Relaxed structures: Ga3Al2As4Sb

Biaxial strain was applied to Ga3Al2As4Sb in the (0001) plane. Positive strain is tensile. Indices refer to the conventional cell of the ordered crystal (R3m). The atoms and the rest of the lattice relaxed, so that the only stress is the imposed one.

Ga3Al2As4Sb (R3m), relaxed in PBEsol (VASP):
{"group": "R3m", "cell": {"a": 4.078, "c": 50.032}, "sites": [["Al", "3a", 0, 0, 0.2], ["Al", "3a", 0, 0, 0.4037], ["As", "3a", 0, 0, 0.2492], ["As", "3a", 0, 0, 0.4527], ["As", "3a", 0, 0, 0.6474], ["As", "3a", 0, 0, 0.8511], ["Ga", "3a", 0, 0, 0.5983], ["Ga", "3a", 0, 0, 0.8019], ["Ga", "3a", 0, 0, 0.9964], ["Sb", "3a", 0, 0, 0.0492]]}

Ga3Al2As4Sb (R3m), -1.6% biaxial strain in the (0001) plane, relaxed in PBEsol (VASP):
{"group": "Cm", "cell": {"a": 6.949, "b": 4.015, "c": 16.973, "beta": 97.84}, "sites": [["Al", "2a", 0.2002, 0, 0.6008], ["Al", "2a", 0.404, 0, 0.2119], ["As", "2a", 0.1475, 0.5, 0.9416], ["As", "2a", 0.2492, 0, 0.7472], ["As", "2a", 0.3507, 0.5, 0.5525], ["As", "2a", 0.4523, 0, 0.3577], ["Ga", "2a", 0.0988, 0.5, 0.7958], ["Ga", "2a", 0.3019, 0.5, 0.4064], ["Ga", "2a", 0.4969, 0.5, 0.9898], ["Sb", "2a", 0.0485, 0, 0.1464]]}

Ga3Al2As4Sb (R3m), -0.8% biaxial strain in the (0001) plane, relaxed in PBEsol (VASP):
{"group": "Cm", "cell": {"a": 7.006, "b": 4.047, "c": 16.906, "beta": 97.93}, "sites": [["Al", "2a", 0.2001, 0, 0.6004], ["Al", "2a", 0.4038, 0, 0.2114], ["As", "2a", 0.1476, 0.5, 0.9419], ["As", "2a", 0.2492, 0, 0.7474], ["As", "2a", 0.3508, 0.5, 0.5528], ["As", "2a", 0.4524, 0, 0.358], ["Ga", "2a", 0.0986, 0.5, 0.7954], ["Ga", "2a", 0.3018, 0.5, 0.406], ["Ga", "2a", 0.4969, 0.5, 0.9895], ["Sb", "2a", 0.0487, 0, 0.1469]]}

Ga3Al2As4Sb (R3m), +0.8% biaxial strain in the (0001) plane, relaxed in PBEsol (VASP):
{"group": "Cm", "cell": {"a": 7.119, "b": 4.113, "c": 16.778, "beta": 98.12}, "sites": [["Al", "2a", 0.1999, 0, 0.5997], ["Al", "2a", 0.4037, 0, 0.2106], ["As", "2a", 0.1475, 0.5, 0.9425], ["As", "2a", 0.2493, 0, 0.748], ["As", "2a", 0.3512, 0.5, 0.5536], ["As", "2a", 0.4527, 0, 0.3585], ["Ga", "2a", 0.0983, 0.5, 0.7947], ["Ga", "2a", 0.3017, 0.5, 0.4054], ["Ga", "2a", 0.4964, 0.5, 0.989], ["Sb", "2a", 0.0492, 0, 0.148]]}

Ga3Al2As4Sb (R3m), +1.6% biaxial strain in the (0001) plane, relaxed in PBEsol (VASP):
{"group": "Cm", "cell": {"a": 7.175, "b": 4.145, "c": 16.718, "beta": 98.22}, "sites": [["Al", "2a", 0.0965, 0.5, 0.7899], ["Al", "2a", 0.3002, 0.5, 0.4006], ["As", "2a", 0.0472, 0.5, 0.6414], ["As", "2a", 0.1487, 0, 0.4461], ["As", "2a", 0.2506, 0.5, 0.2518], ["As", "2a", 0.3525, 0, 0.0571], ["Ga", "2a", 0.0038, 0, 0.0111], ["Ga", "2a", 0.1983, 0, 0.595], ["Ga", "2a", 0.4019, 0, 0.2056], ["Sb", "2a", 0.4505, 0.5, 0.8514]]}

Ga3Al2As4Sb (R3m), +1.6% biaxial strain in the (0001) plane, other dimensions held, relaxed in PBEsol (VASP):
{"group": "Cm", "cell": {"a": 7.175, "b": 4.145, "c": 16.848, "beta": 98.16}, "sites": [["Al", "2a", 0.1999, 0, 0.5996], ["Al", "2a", 0.4036, 0, 0.2103], ["As", "2a", 0.1475, 0.5, 0.9426], ["As", "2a", 0.2493, 0, 0.748], ["As", "2a", 0.3512, 0.5, 0.5536], ["As", "2a", 0.4527, 0, 0.3583], ["Ga", "2a", 0.0982, 0.5, 0.7947], ["Ga", "2a", 0.3017, 0.5, 0.4052], ["Ga", "2a", 0.4964, 0.5, 0.9891], ["Sb", "2a", 0.0494, 0, 0.1484]]}
